Relaxed structures: SbGa2NAs2

In SbGa2NAs2, every Ga atom was replaced by B or Al. Each began in the structure of SbGa2NAs2, and the atoms and the lattice relaxed within its symmetry.

SbGa2NAs2 (Imm2), unstable to distortion according to a learned potential, relaxed in GAM (VASP):
{"group": "Imm2", "cell": {"a": 3.827, "b": 4.206, "c": 16.78}, "sites": [["As", "2a", 0, 0, 0.0811], ["As", "2a", 0, 0, 0.4042], ["Ga", "2b", 0, 0.5, 0.3169], ["Ga", "2b", 0, 0.5, 0.9949], ["N", "2a", 0, 0, 0.754], ["Sb", "2b", 0, 0.5, 0.6989]]}

SbB2NAs2 (Imm2), unstable to distortion according to a learned potential, relaxed in PBEsol (VASP):
{"group": "Imm2", "cell": {"a": 2.843, "b": 3.319, "c": 18.849}, "sites": [["As", "2b", 0, 0.5, 0.0423], ["As", "2b", 0, 0.5, 0.4003], ["B", "2a", 0, 0, 0.3327], ["B", "2a", 0, 0, 0.978], ["N", "2b", 0, 0.5, 0.7928], ["Sb", "2a", 0, 0, 0.7039]]}

SbB2NAs2 (Imm2), unstable to distortion according to a learned potential, relaxed in GAM (VASP):
{"group": "Imm2", "cell": {"a": 2.994, "b": 3.357, "c": 19.428}, "sites": [["As", "2a", 0, 0, 0.0305], ["As", "2a", 0, 0, 0.4012], ["B", "2b", 0, 0.5, 0.3381], ["B", "2b", 0, 0.5, 0.9689], ["N", "2a", 0, 0, 0.7958], ["Sb", "2b", 0, 0.5, 0.7155]]}

SbAl2NAs2 (Imm2), unstable to distortion according to a learned potential, relaxed in PBEsol (VASP):
{"group": "Imm2", "cell": {"a": 3.612, "b": 4.168, "c": 16.151}, "sites": [["Al", "2b", 0, 0.5, 0.3133], ["Al", "2b", 0, 0.5, 0.9955], ["As", "2a", 0, 0, 0.0788], ["As", "2a", 0, 0, 0.3992], ["N", "2a", 0, 0, 0.7594], ["Sb", "2b", 0, 0.5, 0.7038]]}

SbAl2NAs2 (Imm2), unstable to distortion according to a learned potential, relaxed in GAM (VASP):
{"group": "Imm2", "cell": {"a": 3.677, "b": 4.194, "c": 16.576}, "sites": [["Al", "2a", 0, 0, 0.3141], ["Al", "2a", 0, 0, 0.9941], ["As", "2b", 0, 0.5, 0.0784], ["As", "2b", 0, 0.5, 0.4008], ["N", "2b", 0, 0.5, 0.761], ["Sb", "2a", 0, 0, 0.7018]]}

SbAl2NAs2 (Imm2), held on the lattice of SbGa2NAs2, relaxed in r2SCAN (VASP):
{"group": "Imm2", "cell": {"a": 3.697, "b": 4.118, "c": 16.409}, "sites": [["Al", "2b", 0, 0.5, 0.3145], ["Al", "2b", 0, 0.5, 0.9934], ["As", "2a", 0, 0, 0.0778], ["As", "2a", 0, 0, 0.401], ["N", "2a", 0, 0, 0.7616], ["Sb", "2b", 0, 0.5, 0.7016]]}

SbAl2NAs2 (Imm2), held on the lattice of SbGa2NAs2, relaxed in PBEsol (VASP):
{"group": "Imm2", "cell": {"a": 3.684, "b": 4.132, "c": 16.249}, "sites": [["Al", "2a", 0, 0, 0.3133], ["Al", "2a", 0, 0, 0.9943], ["As", "2b", 0, 0.5, 0.0789], ["As", "2b", 0, 0.5, 0.4], ["N", "2b", 0, 0.5, 0.7605], ["Sb", "2a", 0, 0, 0.7031]]}

SbAl2NAs2 (Imm2), held on the lattice of SbGa2NAs2, relaxed in GAM (VASP):
{"group": "Imm2", "cell": {"a": 3.827, "b": 4.207, "c": 16.78}, "sites": [["Al", "2a", 0, 0, 0.3151], ["Al", "2a", 0, 0, 0.9923], ["As", "2b", 0, 0.5, 0.0778], ["As", "2b", 0, 0.5, 0.4019], ["N", "2b", 0, 0.5, 0.7626], ["Sb", "2a", 0, 0, 0.7002]]}
